Relaxed structures: Ba3ZrRu2O9

In Ba3ZrRu2O9, one Ru atom in 4 was replaced by Sn, W or Pb. All runs used one cell of 30 atoms, in which the atoms and the lattice relaxed.

Sn substituting for Ru in Ba3ZrRu2O9 (P63/mmc), 1 in 4, relaxed in r2SCAN:
30
Lattice="5.838 0 0 -2.919 5.0558 0 0 0 14.4198" pbc="T T T"
Zr 0 0 0.04
O 1.492 0.861 1.225
O 4.346 0.861 1.225
O 2.919 3.333 1.225
Ba 0 3.371 1.356
Ru 2.919 1.685 2.349
Ba 0 0 3.58
O 2.919 0.109 3.588
O 1.554 2.473 3.588
O 4.284 2.473 3.588
Ru 2.919 1.685 4.82
Ba 0 3.371 5.757
O 1.491 0.861 5.972
O 4.347 0.861 5.972
O 2.919 3.335 5.972
Zr 0 0 7.129
O 0 1.671 8.382
O -1.472 4.22 8.382
O 1.472 4.22 8.382
Ba 2.919 1.685 8.511
Sn 0 3.371 9.462
Ba 0 0 10.843
O -1.341 2.596 10.891
O 1.341 2.596 10.891
O 0 4.92 10.891
Ru 0 3.371 12.212
Ba 2.919 1.685 13.017
O 0 1.714 13.279
O -1.434 4.199 13.279
O 1.434 4.199 13.279

Sn substituting for Ru in Ba3ZrRu2O9 (P63/mmc), 1 in 4, relaxed in PBEsol:
30
Lattice="5.7908 0 0 -2.8954 5.015 0 0 0 14.3637" pbc="T T T"
Zr 0 0 0.037
O 1.483 0.856 1.222
O 4.308 0.856 1.222
O 2.895 3.302 1.222
Ba 0 3.343 1.352
Ru 2.895 1.672 2.332
Ba 0 0 3.558
O 2.895 0.1 3.572
O 1.535 2.457 3.572
O 4.256 2.457 3.572
Ru 2.895 1.672 4.804
Ba 0 3.343 5.716
O 1.484 0.857 5.944
O 4.307 0.857 5.944
O 2.895 3.302 5.944
Zr 0 0 7.092
O 0 1.649 8.348
O -1.467 4.19 8.348
O 1.467 4.19 8.348
Ba 2.895 1.672 8.468
Sn 0 3.343 9.432
Ba 0 0 10.8
O -1.344 2.567 10.865
O 1.344 2.567 10.865
O 0 4.895 10.865
Ru 0 3.343 12.173
Ba 2.895 1.672 12.961
O 0 1.704 13.234
O -1.42 4.163 13.234
O 1.42 4.163 13.234

W substituting for Ru in Ba3ZrRu2O9 (P63/mmc), 1 in 4, relaxed in r2SCAN:
30
Lattice="5.8238 0 0 -2.9119 5.0435 0 0 0 14.3021" pbc="T T T"
Zr 0 0 0.009
O 1.486 0.858 1.204
O 4.338 0.858 1.204
O 2.912 3.328 1.204
Ba 0 3.362 1.323
Ru 2.912 1.681 2.352
Ba 0 0 3.514
O 2.912 0.095 3.585
O 1.539 2.474 3.585
O 4.285 2.474 3.585
Ru 2.912 1.681 4.815
Ba 0 3.362 5.658
O 1.479 0.854 6.016
O 4.344 0.854 6.016
O 2.912 3.335 6.016
Zr 0 0 7.078
O 0 1.748 8.415
Ba 2.912 1.681 8.419
O -1.398 4.169 8.415
O 1.398 4.169 8.415
W 0 3.362 9.509
O -1.389 2.561 10.632
O 1.389 2.561 10.632
O 0 4.966 10.632
Ba 0 0 10.824
Ru 0 3.362 11.991
Ba 2.912 1.681 13.011
O 0 1.7 13.108
O -1.44 4.194 13.108
O 1.44 4.194 13.108

W substituting for Ru in Ba3ZrRu2O9 (P63/mmc), 1 in 4, relaxed in PBEsol:
30
Lattice="5.7714 0 0 -2.8857 4.9982 0 0 0 14.2368" pbc="T T T"
Zr 0 0 0.007
O 1.475 0.852 1.197
O 4.296 0.852 1.197
O 2.886 3.295 1.197
Ba 0 3.332 1.323
Ru 2.886 1.666 2.335
Ba 0 0 3.49
O 2.886 0.087 3.567
O 1.518 2.456 3.567
O 4.253 2.456 3.567
Ru 2.886 1.666 4.802
Ba 0 3.332 5.609
O 1.476 0.852 5.985
O 4.295 0.852 5.985
O 2.886 3.294 5.985
Zr 0 0 7.045
O 0 1.723 8.374
Ba 2.886 1.666 8.39
O -1.394 4.137 8.374
O 1.394 4.137 8.374
W 0 3.332 9.46
O -1.387 2.531 10.599
O 1.387 2.531 10.599
O 0 4.934 10.599
Ba 0 0 10.778
Ru 0 3.332 11.936
Ba 2.886 1.666 12.948
O 0 1.692 13.048
O -1.421 4.152 13.048
O 1.421 4.152 13.048

W substituting for Ru in Ba3ZrRu2O9 (P63/mmc), 1 in 4, relaxed in HSE06:
30
Lattice="5.808 0 0 -2.904 5.0299 0 0 0 14.2548" pbc="T T T"
Zr 0 0 0.01
O 1.483 0.856 1.211
O 4.325 0.856 1.211
O 2.904 3.318 1.211
Ba 0 3.353 1.304
Ru 2.904 1.677 2.355
Ba 0 0 3.494
O 2.904 0.105 3.569
O 1.543 2.463 3.569
O 4.265 2.463 3.569
Ru 2.904 1.677 4.787
Ba 0 3.353 5.628
O 1.473 0.851 5.994
O 4.335 0.851 5.994
O 2.904 3.329 5.994
Zr 0 0 7.045
O 0 1.747 8.385
Ba 2.904 1.677 8.383
O -1.391 4.156 8.385
O 1.391 4.156 8.385
W 0 3.353 9.479
O -1.375 2.56 10.594
O 1.375 2.56 10.594
O 0 4.941 10.594
Ba 0 0 10.8
Ru 0 3.353 11.955
Ba 2.904 1.677 12.978
O 0 1.691 13.073
O -1.439 4.184 13.073
O 1.439 4.184 13.073

Pb substituting for Ru in Ba3ZrRu2O9 (P63/mmc), 1 in 4, relaxed in r2SCAN:
30
Lattice="5.8591 0.0001 0.002 -2.9295 5.0699 0.0202 0.005 0.0642 14.6159" pbc="T T T"
Zr -0.005 0.02 0.067
O 2.923 3.34 1.249
O 1.491 0.861 1.276
O 4.355 0.861 1.274
Ba -0.005 3.397 1.384
Ru 2.924 1.699 2.386
Ba -0.005 0.036 3.597
O 1.551 2.493 3.612
O 4.298 2.495 3.609
O 2.925 0.145 3.655
Ru 2.927 1.75 4.856
Ba -0.004 3.434 5.785
O 2.928 3.438 5.931
O 1.497 0.968 6.065
O 4.361 0.972 6.059
Zr 2.925 5.095 7.181
O -1.513 4.131 8.341
O 1.482 4.135 8.321
Ba 2.925 1.694 8.454
O -0.009 1.493 8.62
Pb -0.005 3.374 9.594
O -0.002 4.994 11.124
Ba 2.929 5.109 11.083
O -1.351 2.667 11.21
O 1.35 2.668 11.205
Ru 0.001 3.47 12.448
Ba 2.929 1.767 13.277
O -1.441 4.321 13.515
O 1.444 4.322 13.512
O 0.002 1.83 13.556

Pb substituting for Ru in Ba3ZrRu2O9 (P63/mmc), 1 in 4, relaxed in PBEsol:
30
Lattice="5.8037 0.0002 -0.0009 -2.9017 5.0174 0.0451 -0.0024 0.1308 14.7018" pbc="T T T"
Zr -0.007 0.039 0.09
O 1.482 0.851 1.313
O 4.31 0.851 1.313
O 2.896 3.295 1.257
Ba -0.007 3.377 1.408
Ru 2.895 1.69 2.407
Ba -0.007 0.07 3.612
O 1.529 2.491 3.619
O 4.261 2.492 3.62
O 2.895 0.168 3.702
Ru 2.895 1.783 4.881
Ba -0.007 3.441 5.815
O 2.893 3.48 5.884
O 1.479 1.04 6.104
O 4.31 1.04 6.105
Zr 2.895 5.064 7.234
O -1.47 3.976 8.22
O 1.461 3.98 8.228
Ba 2.895 1.685 8.406
O -0.002 1.358 8.776
Pb -0.008 3.345 9.635
Ba -0.009 0.113 11.232
O -0.009 5.001 11.243
O -1.338 2.719 11.367
O 1.32 2.719 11.369
Ru -0.01 3.532 12.55
Ba 2.893 1.837 13.407
O -1.437 4.387 13.633
O 1.417 4.387 13.634
O -0.01 1.928 13.712

Pb substituting for Ru in Ba3ZrRu2O9 (P63/mmc), 1 in 4, relaxed in HSE06:
30
Lattice="5.8583 -0.0005 0.0032 -2.9296 5.0496 -0.0017 0.0081 0.0029 14.5721" pbc="T T T"
Zr -0.004 0.032 0.076
O 1.478 0.81 1.289
O 4.365 0.809 1.285
Ba -0.006 3.347 1.297
O 2.922 3.253 1.255
Ru 2.923 1.661 2.403
Ba -0.005 0.028 3.575
O 1.5 2.34 3.598
O 4.35 2.339 3.593
O 2.925 0.174 3.662
Ru 2.927 1.747 4.826
Ba -0.003 3.419 5.78
O 2.932 3.456 5.849
O 1.49 1.016 6.078
O 4.369 1.017 6.07
Zr -0.004 0.041 7.141
O 1.481 4.087 8.236
O -1.511 4.092 8.263
Ba 2.925 1.694 8.41
O -0.015 1.481 8.634
Pb -0.004 3.381 9.537
O 0.001 4.951 11.006
Ba 0.002 0.055 11.058
O -1.309 2.609 11.172
O 1.314 2.609 11.163
Ru 0.004 3.41 12.376
Ba 2.932 1.707 13.221
O 1.441 4.203 13.449
O 0.007 1.706 13.542
O -1.428 4.204 13.454
